Computed properties of BaNiPdGa (P21/m)

This crystal was built from BaPd2Ga (R-3m) by making a 2 + 2 superlattice of Pd and Ni (10-10) planes (on the ordered crystal's own axes).

VASP relaxed the cell in r2SCAN, with PBE PAW potentials (Ni, Ga_d, Pd, Ba_sv_GW), a 520 eV cutoff, Gaussian smearing of 0.1 eV. A copy was also relaxed with PBEsol (GPAW) and the machine-learned potential SevenNet-0.

Computing times, on virtual CPUs of a shared Intel Xeon server
Method | k-points | One run
r2SCAN (VASP) | 7×5×3 | not given
r2SCAN (GPAW) | 7×5×3 | 22 min on 8 CPUs
PBEsol (GPAW) | 7×5×3 | 6.4 min on 8 CPUs
SevenNet-0 | n/a | under 1 s on 1 CPU
One run is the wall time to compute the 16-atom cell from scratch, at fixed geometry with those k-points, plus any analysis of its bands, orbitals and charges, which differs between methods.

The properties listed below are for a state with no moment on Ni. The density of states is a broadened average over interpolated bands, and can be 20% or more from the value at the Fermi level itself.

The crystal is monoclinic (P21/m). Its primitive cell in extended XYZ format, in Å:
16
Lattice="0 4.2993 0 5.5334 0 5.0001 5.5553 0 -10.0248" pbc="T T T"
Ga 2.838 0 -4.943
Ga 2.724 0 2.422
Ga 2.815 2.15 -1.179
Ga 8.256 2.15 -3.838
Ni 7.997 0 -5.083
Ni 2.503 2.15 1.19
Ni 3.036 0 0.054
Ni 3.097 2.15 -3.698
Pd 2.354 0 -2.451
Pd 7.835 2.15 -1.196
Pd 8.792 0 -2.585
Pd 8.74 2.15 -6.33
Ba 0.003 0 -0.005
Ba 5.547 0 -2.51
Ba 5.547 2.15 -6.271
Ba 5.535 2.15 1.248

Property | Method and value
Formation energy (eV/atom) | r2SCAN gives −0.507, PBEsol gives −0.465, SevenNet-0 gives −0.504
Volume per atom (Å³) | r2SCAN gives 22.37, PBEsol gives 21.86, SevenNet-0 gives 23.07
Bulk modulus (GPa) | SevenNet-0 gives 53
Density of states within 0.4 eV of E_F (states/eV per atom) | r2SCAN gives 0.53, PBEsol gives 0.56

It has no band gap in r2SCAN.

At 0 K, SevenNet-0 finds no imaginary vibration in a supercell of 32 atoms.